Relaxed structures: Zr3O

Biaxial strain was applied to Zr3O in the (11-20) plane. Positive strain is tensile. The atoms and the rest of the lattice relaxed, so that the only stress is the imposed one.

Zr3O (R-3c), relaxed in vdW-DF2 (VASP):
{"group": "R-3c", "cell": {"a": 5.766, "c": 15.899}, "sites": [["O", "6b", 0, 0, 0], ["Zr", "18e", 0, 0.3398, 0.75]]}

Zr3O (R-3c), +1% biaxial strain in the (11-20) plane, relaxed in r2SCAN (our DFT code):
{"group": "C2/c", "cell": {"a": 9.896, "b": 5.603, "c": 6.197, "beta": 122.16}, "sites": [["O", "4d", 0.25, 0.25, 0.5], ["Zr", "4e", 0, 0.4126, 0.25], ["Zr", "8f", 0.1712, 0.0768, 0.7467]]}

Zr3O (R-3c), +1% biaxial strain in the (11-20) plane, relaxed in PBEsol (our DFT code):
{"group": "C2/c", "cell": {"a": 9.783, "b": 5.537, "c": 6.138, "beta": 122.09}, "sites": [["O", "4d", 0.25, 0.25, 0.5], ["Zr", "4e", 0, 0.4134, 0.25], ["Zr", "8f", 0.1708, 0.0772, 0.7466]]}

Zr3O (R-3c), +1% biaxial strain in the (11-20) plane, relaxed in vdW-DF2 (VASP):
{"group": "C2/c", "cell": {"a": 10.087, "b": 5.708, "c": 6.321, "beta": 122.14}, "sites": [["O", "4d", 0.25, 0.25, 0.5], ["Zr", "4e", 0, 0.4148, 0.25], ["Zr", "8f", 0.1701, 0.0779, 0.7467]]}

Zr3O (R-3c), +1% biaxial strain in the (11-20) plane, relaxed in HSE06 (our DFT code):
{"group": "C2/c", "cell": {"a": 9.862, "b": 5.59, "c": 6.181, "beta": 122.13}, "sites": [["O", "4d", 0.25, 0.25, 0.5], ["Zr", "4e", 0, 0.4109, 0.25], ["Zr", "8f", 0.1718, 0.0764, 0.7471]]}

Zr3O (R-3c), +2% biaxial strain in the (11-20) plane, relaxed in r2SCAN (our DFT code):
{"group": "C2/c", "cell": {"a": 9.994, "b": 5.542, "c": 6.258, "beta": 122.16}, "sites": [["O", "4d", 0.25, 0.25, 0.5], ["Zr", "4e", 0, 0.4187, 0.25], ["Zr", "8f", 0.1714, 0.0739, 0.7421]]}

Zr3O (R-3c), +2% biaxial strain in the (11-20) plane, relaxed in PBEsol (our DFT code):
{"group": "C2/c", "cell": {"a": 9.88, "b": 5.476, "c": 6.199, "beta": 122.09}, "sites": [["O", "4d", 0.25, 0.25, 0.5], ["Zr", "4e", 0, 0.4193, 0.25], ["Zr", "8f", 0.171, 0.0744, 0.7422]]}

Zr3O (R-3c), +2% biaxial strain in the (11-20) plane, relaxed in vdW-DF2 (VASP):
{"group": "C2/c", "cell": {"a": 10.187, "b": 5.645, "c": 6.384, "beta": 122.14}, "sites": [["O", "4d", 0.25, 0.25, 0.5], ["Zr", "4e", 0, 0.4206, 0.25], ["Zr", "8f", 0.1702, 0.075, 0.7424]]}

Zr3O (R-3c), +2% biaxial strain in the (11-20) plane, relaxed in HSE06 (our DFT code):
{"group": "C2/c", "cell": {"a": 9.96, "b": 5.538, "c": 6.243, "beta": 122.13}, "sites": [["O", "4d", 0.25, 0.25, 0.5], ["Zr", "4e", 0, 0.4159, 0.25], ["Zr", "8f", 0.1722, 0.0739, 0.7434]]}

Zr3O (R-3c), +3% biaxial strain in the (11-20) plane, relaxed in r2SCAN (our DFT code):
{"group": "C2/c", "cell": {"a": 10.092, "b": 5.466, "c": 6.319, "beta": 122.16}, "sites": [["O", "4d", 0.25, 0.25, 0.5], ["Zr", "4e", 0, 0.4272, 0.25], ["Zr", "8f", 0.1716, 0.0697, 0.7353]]}

Zr3O (R-3c), +3% biaxial strain in the (11-20) plane, relaxed in PBEsol (our DFT code):
{"group": "C2/c", "cell": {"a": 9.977, "b": 5.407, "c": 6.26, "beta": 122.09}, "sites": [["O", "4d", 0.25, 0.25, 0.5], ["Zr", "4e", 0, 0.4271, 0.25], ["Zr", "8f", 0.1711, 0.0702, 0.7363]]}

Zr3O (R-3c), +3% biaxial strain in the (11-20) plane, relaxed in vdW-DF2 (VASP):
{"group": "C2/c", "cell": {"a": 10.287, "b": 5.572, "c": 6.446, "beta": 122.14}, "sites": [["O", "4d", 0.25, 0.25, 0.5], ["Zr", "4e", 0, 0.4284, 0.25], ["Zr", "8f", 0.1704, 0.0709, 0.7363]]}

Zr3O (R-3c), +3% biaxial strain in the (11-20) plane, relaxed in HSE06 (our DFT code):
{"group": "C2/c", "cell": {"a": 10.058, "b": 5.463, "c": 6.304, "beta": 122.13}, "sites": [["O", "4d", 0.25, 0.25, 0.5], ["Zr", "4e", 0, 0.4245, 0.25], ["Zr", "8f", 0.1725, 0.0699, 0.7363]]}

Zr3O (R-3c), +3% biaxial strain in the (11-20) plane, other dimensions held, relaxed in r2SCAN (our DFT code):
{"group": "C2/c", "cell": {"a": 10.092, "b": 5.657, "c": 6.319, "beta": 122.16}, "sites": [["O", "4d", 0.25, 0.25, 0.5], ["Zr", "4e", 0, 0.4132, 0.25], ["Zr", "8f", 0.1726, 0.0743, 0.7446]]}

Zr3O (R-3c), +3% biaxial strain in the (11-20) plane, other dimensions held, relaxed in PBEsol (our DFT code):
{"group": "C2/c", "cell": {"a": 9.977, "b": 5.592, "c": 6.26, "beta": 122.09}, "sites": [["O", "4d", 0.25, 0.25, 0.5], ["Zr", "4e", 0, 0.4135, 0.25], ["Zr", "8f", 0.1724, 0.0746, 0.7447]]}

Zr3O (R-3c), +3% biaxial strain in the (11-20) plane, other dimensions held, relaxed in vdW-DF2 (VASP):
{"group": "C2/c", "cell": {"a": 10.287, "b": 5.766, "c": 6.446, "beta": 122.14}, "sites": [["O", "4d", 0.25, 0.25, 0.5], ["Zr", "4e", 0, 0.415, 0.25], ["Zr", "8f", 0.1715, 0.0753, 0.7448]]}

Zr3O (R-3c), +3% biaxial strain in the (11-20) plane, other dimensions held, relaxed in HSE06 (our DFT code):
{"group": "C2/c", "cell": {"a": 10.058, "b": 5.638, "c": 6.304, "beta": 122.13}, "sites": [["O", "4d", 0.25, 0.25, 0.5], ["Zr", "4e", 0, 0.4117, 0.25], ["Zr", "8f", 0.1732, 0.0739, 0.7449]]}
